Relaxed structures: CoNiSi2As2

Films of CoNiSi2As2 with (11-20) faces were cut to different thicknesses. Each has the bulk's composition, and bare surfaces. Indices refer to the conventional cell of the ordered crystal (R3m). On the cubic axes of the simpler crystal in which Co and Ni aren't told apart, (11-20) is of the type {110}. The in-plane lattice was held at the bulk's, and all atoms relaxed.

The (11-20) surface of CoNiSi2As2 (R3m), 4.1 Å film, relaxed in PBE (GPAW):
12
Lattice="6.6172 -0.0024 0 -2.5222 6.6147 0 0 0 15.0408" pbc="T T F"
As 5.508 1.395 5.837
As 0.707 4.011 6.275
Si 3.371 2.015 6.777
Si -1.204 5.727 6.799
Ni 0.962 6.452 6.811
Co 4.989 3.542 7.318
Co 6.25 0.235 7.723
Si 0.057 2.42 8.242
Ni 2.223 3.145 8.23
Si 2.11 5.323 8.264
As 1.968 0.703 8.766
As 4.247 4.703 9.204

The (11-20) surface of CoNiSi2As2 (R3m), 6.1 Å film, relaxed in PBE (GPAW):
18
Lattice="6.6172 -0.0024 0 -2.5222 6.6147 0 0 0 17.0816" pbc="T T F"
As 5.572 0.873 6.449
As 0.991 4.163 6.459
Si 3.206 2.453 6.561
Si -1.402 5.736 6.585
Ni 3.313 0.026 6.729
Co -1.264 3.337 6.747
As 2.115 0.887 8.541
Si -0.234 2.363 8.541
Ni 1.962 3.286 8.541
As 4.212 4.21 8.541
Si 1.898 5.686 8.541
Co 4.022 6.598 8.541
Co -1.264 3.337 10.335
Ni 3.313 0.026 10.353
Si 3.206 2.453 10.52
Si -1.402 5.736 10.497
As 5.572 0.873 10.633
As 0.991 4.163 10.623

The (11-20) surface of CoNiSi2As2 (R3m), 8.2 Å film, relaxed in PBE (GPAW):
24
Lattice="6.6172 -0.0024 0 -2.5222 6.6147 0 0 0 19.1223" pbc="T T F"
As 5.593 0.872 6.507
Si 3.211 2.442 6.554
As 1.013 4.128 6.551
Si -1.401 5.732 6.62
Ni 3.303 0.036 6.702
Co -1.265 3.342 6.764
Si -0.217 2.414 8.538
Si 1.912 5.739 8.485
As 2.144 0.885 8.565
As 4.227 4.199 8.583
Co 4.049 6.605 8.644
Ni 2.001 3.279 8.664
As 5.488 0.892 10.54
Co 5.31 3.298 10.478
Ni 0.74 6.586 10.459
Si 3.173 2.432 10.638
As 0.883 4.192 10.558
Si -1.478 5.721 10.585
Co -0.004 0.035 12.359
Ni 2.042 3.344 12.42
Si -0.139 2.425 12.502
As 2.274 0.821 12.571
As 4.332 4.18 12.615
Si 1.95 5.749 12.569
